Relaxed structures: Zr5RuFe4

Films of Zr5RuFe4 with (110) faces were cut to different thicknesses. Each has the bulk's composition, and bare surfaces. The in-plane lattice was held at the bulk's, and all atoms relaxed.

Zr5RuFe4 (P4/mmm), spin-polarized, relaxed in r2SCAN (doubtful):
{"group": "P4/mmm", "cell": {"a": 3.218, "c": 16.19}, "sites": [["Fe", "2h", 0.5, 0.5, 0.1001], ["Fe", "2h", 0.5, 0.5, 0.3004], ["Ru", "1d", 0.5, 0.5, 0.5], ["Zr", "1a", 0, 0, 0], ["Zr", "2g", 0, 0, 0.2006], ["Zr", "2g", 0, 0, 0.3978]]}

The (110) surface of Zr5RuFe4 (P4/mmm), 4.5 Å film, spin-polarized, relaxed in PBEsol:
20
Lattice="15.7118 0 0 0 4.461 0 0 0 15.2305" pbc="T T F"
Zr 0 2.231 6.396
Zr 3.137 2.231 6.39
Zr 6.308 2.231 6.413
Zr 9.403 2.231 6.413
Zr 12.575 2.231 6.39
Ru 7.856 0 6.681
Fe 1.568 0 6.937
Fe 4.669 0 6.926
Fe 11.043 0 6.926
Fe 14.143 0 6.937
Fe 1.568 2.231 8.293
Fe 4.669 2.231 8.305
Fe 11.043 2.231 8.305
Fe 14.143 2.231 8.293
Ru 7.856 2.231 8.55
Zr 0 0 8.834
Zr 3.137 0 8.84
Zr 6.308 0 8.818
Zr 9.403 0 8.818
Zr 12.575 0 8.84

The (110) surface of Zr5RuFe4 (P4/mmm), 4.5 Å film, spin-polarized, relaxed in r2SCAN:
20
Lattice="16.1809 0 0 0 4.5534 0 0 0 15.2305" pbc="T T F"
Zr 0 2.277 6.343
Zr 3.263 2.277 6.335
Zr 12.917 2.277 6.335
Zr 6.555 2.277 6.394
Zr 9.625 2.277 6.394
Ru 8.09 0 6.674
Fe 1.627 0 6.937
Fe 4.827 0 6.918
Fe 11.354 0 6.918
Fe 14.554 0 6.937
Fe 1.627 2.277 8.294
Fe 4.827 2.277 8.312
Fe 11.354 2.277 8.312
Fe 14.554 2.277 8.294
Ru 8.09 2.277 8.556
Zr 6.555 0 8.837
Zr 9.625 0 8.837
Zr 0 0 8.888
Zr 3.263 0 8.895
Zr 12.917 0 8.895

The (110) surface of Zr5RuFe4 (P4/mmm), 6.7 Å film, spin-polarized, relaxed in PBEsol:
30
Lattice="15.7118 0 0 0 4.461 0 0 0 17.4611" pbc="T T F"
Zr 6.258 2.231 6.421
Zr 9.454 2.231 6.421
Zr 0 2.231 6.48
Zr 3.126 2.231 6.473
Zr 12.585 2.231 6.473
Ru 7.856 0 6.606
Fe 1.562 0 6.698
Fe 4.652 0 6.678
Fe 11.06 0 6.678
Fe 14.15 0 6.698
Zr 0 0 8.731
Zr 3.128 0 8.731
Zr 6.239 0 8.731
Zr 9.473 0 8.731
Zr 12.583 0 8.731
Fe 1.556 2.231 8.731
Fe 4.692 2.231 8.731
Ru 7.856 2.231 8.731
Fe 11.02 2.231 8.731
Fe 14.155 2.231 8.731
Fe 1.562 0 10.763
Fe 4.652 0 10.783
Fe 11.06 0 10.783
Fe 14.15 0 10.763
Ru 7.856 0 10.855
Zr 0 2.231 10.981
Zr 3.126 2.231 10.988
Zr 6.258 2.231 11.04
Zr 9.454 2.231 11.04
Zr 12.585 2.231 10.988

The (110) surface of Zr5RuFe4 (P4/mmm), 6.7 Å film, spin-polarized, relaxed in r2SCAN (doubtful):
30
Lattice="16.1809 0 0 0 4.5534 0 0 0 17.4611" pbc="T T F"
Zr 0 2.277 6.38
Zr 3.27 2.277 6.394
Zr 6.51 2.277 6.388
Zr 9.67 2.277 6.388
Zr 12.911 2.277 6.394
Fe 4.845 0 6.546
Fe 11.336 0 6.546
Fe 1.633 0 6.606
Ru 8.09 0 6.606
Fe 14.547 0 6.606
Zr 0 0 8.731
Zr 3.25 0 8.731
Zr 6.47 0 8.731
Zr 9.711 0 8.731
Zr 12.931 0 8.731
Fe 1.613 2.277 8.731
Fe 4.857 2.277 8.731
Ru 8.09 2.277 8.731
Fe 11.324 2.277 8.731
Fe 14.568 2.277 8.731
Fe 1.633 0 10.855
Fe 4.845 0 10.915
Ru 8.09 0 10.855
Fe 11.336 0 10.915
Fe 14.547 0 10.855
Zr 0 2.277 11.081
Zr 3.27 2.277 11.067
Zr 6.51 2.277 11.073
Zr 9.67 2.277 11.073
Zr 12.911 2.277 11.067

The (110) surface of Zr5RuFe4 (P4/mmm), 8.9 Å film, spin-polarized, relaxed in PBEsol:
40
Lattice="15.7118 0 0 0 4.461 0 0 0 19.6916" pbc="T T F"
Zr 6.246 2.231 6.413
Zr 9.466 2.231 6.413
Zr 0 2.231 6.502
Zr 3.124 2.231 6.501
Zr 12.588 2.231 6.501
Ru 7.856 0 6.607
Fe 1.548 0 6.72
Fe 4.651 0 6.719
Fe 11.06 0 6.719
Fe 14.164 0 6.72
Zr 0 0 8.75
Zr 3.126 0 8.745
Zr 6.228 0 8.708
Zr 9.484 0 8.708
Zr 12.586 0 8.745
Fe 1.558 2.231 8.681
Fe 4.686 2.231 8.674
Ru 7.856 2.231 8.692
Fe 11.026 2.231 8.674
Fe 14.153 2.231 8.681
Zr 0 2.231 10.942
Zr 3.126 2.231 10.947
Zr 12.586 2.231 10.947
Fe 1.558 0 11.01
Fe 4.686 0 11.018
Ru 7.856 0 10.999
Fe 11.026 0 11.018
Fe 14.153 0 11.01
Zr 6.228 2.231 10.983
Zr 9.484 2.231 10.983
Fe 1.548 2.231 12.971
Fe 4.651 2.231 12.973
Fe 11.06 2.231 12.973
Fe 14.164 2.231 12.971
Ru 7.856 2.231 13.085
Zr 0 0 13.19
Zr 3.124 0 13.191
Zr 12.588 0 13.191
Zr 6.246 0 13.279
Zr 9.466 0 13.279

The (110) surface of Zr5RuFe4 (P4/mmm), 8.9 Å film, spin-polarized, relaxed in r2SCAN (doubtful):
40
Lattice="16.1809 0 0 0 4.5534 0 0 0 19.6916" pbc="T T F"
Zr 0 2.277 6.389
Zr 3.264 2.277 6.402
Zr 6.51 2.277 6.36
Zr 9.671 2.277 6.36
Zr 12.917 2.277 6.402
Fe 4.831 0 6.541
Fe 11.35 0 6.541
Fe 1.612 0 6.633
Ru 8.09 0 6.593
Fe 14.569 0 6.633
Fe 1.634 2.277 8.59
Fe 4.885 2.277 8.602
Fe 11.296 2.277 8.602
Fe 14.547 2.277 8.59
Zr 0 0 8.726
Zr 3.276 0 8.73
Zr 6.465 0 8.711
Zr 9.716 0 8.711
Zr 12.905 0 8.73
Ru 8.09 2.277 8.688
Ru 8.09 0 11.004
Zr 0 2.277 10.965
Zr 3.276 2.277 10.962
Zr 6.465 2.277 10.98
Zr 9.716 2.277 10.98
Zr 12.905 2.277 10.962
Fe 1.634 0 11.102
Fe 4.885 0 11.09
Fe 11.296 0 11.09
Fe 14.547 0 11.102
Fe 1.612 2.277 13.058
Ru 8.09 2.277 13.099
Fe 14.569 2.277 13.058
Fe 4.831 2.277 13.15
Fe 11.35 2.277 13.15
Zr 0 0 13.303
Zr 3.264 0 13.29
Zr 6.51 0 13.331
Zr 9.671 0 13.331
Zr 12.917 0 13.29
